Relaxed structures: CsBr

In strained CsBr, one Br atom in 16 was replaced by S, Se or Te. All runs used one cell of 32 atoms, in which the atoms and the lattice normal to the strained plane relaxed.

CsBr (I4/mmm), under -1.5% of biaxial strain in the (001) plane, relaxed in PBE (GPAW):
{"group": "I4/mmm", "cell": {"a": 5.145, "c": 7.433}, "sites": [["Br", "2b", 0, 0, 0.5], ["Cs", "2a", 0, 0, 0]]}

S substituting for Br in CsBr (I4/mmm), under -1.5% of biaxial strain in the (001) plane, 1 in 16, spin-polarized, relaxed in PBE (GPAW):
{"group": "I4/mmm", "cell": {"a": 14.552, "c": 14.847}, "sites": [["Br", "2a", 0, 0, 0], ["Br", "4c", 0, 0.5, 0], ["Br", "8h", 0.2496, 0.2496, 0.5], ["Br", "16n", 0, 0.2501, 0.2503], ["Cs", "4d", 0, 0.5, 0.25], ["Cs", "4e", 0, 0, 0.252], ["Cs", "8f", 0.25, 0.25, 0.25], ["Cs", "8i", 0, 0.2497, 0], ["Cs", "8j", 0, 0.2474, 0.5], ["S", "2b", 0, 0, 0.5]]}

Se substituting for Br in CsBr (I4/mmm), under -1.5% of biaxial strain in the (001) plane, 1 in 16, spin-polarized, relaxed in PBE (GPAW):
{"group": "I4/mmm", "cell": {"a": 14.552, "c": 14.892}, "sites": [["Br", "2a", 0, 0, 0], ["Br", "4c", 0, 0.5, 0], ["Br", "8h", 0.2499, 0.2499, 0.5], ["Br", "16n", 0, 0.2506, 0.2498], ["Cs", "4d", 0, 0.5, 0.25], ["Cs", "4e", 0, 0, 0.2484], ["Cs", "8f", 0.25, 0.25, 0.25], ["Cs", "8i", 0, 0.2497, 0], ["Cs", "8j", 0, 0.2512, 0.5], ["Se", "2b", 0, 0, 0.5]]}

Te substituting for Br in CsBr (I4/mmm), under -1.5% of biaxial strain in the (001) plane, 1 in 16, spin-polarized, relaxed in PBE (GPAW):
{"group": "I4/mmm", "cell": {"a": 14.552, "c": 14.978}, "sites": [["Br", "2a", 0, 0, 0], ["Br", "4c", 0, 0.5, 0], ["Br", "8h", 0.2497, 0.2497, 0], ["Br", "16n", 0, 0.2512, 0.2488], ["Cs", "4d", 0, 0.5, 0.25], ["Cs", "4e", 0, 0, 0.2423], ["Cs", "8f", 0.25, 0.25, 0.25], ["Cs", "8i", 0, 0.2497, 0], ["Cs", "8j", 0, 0.2573, 0.5], ["Te", "2b", 0, 0, 0.5]]}
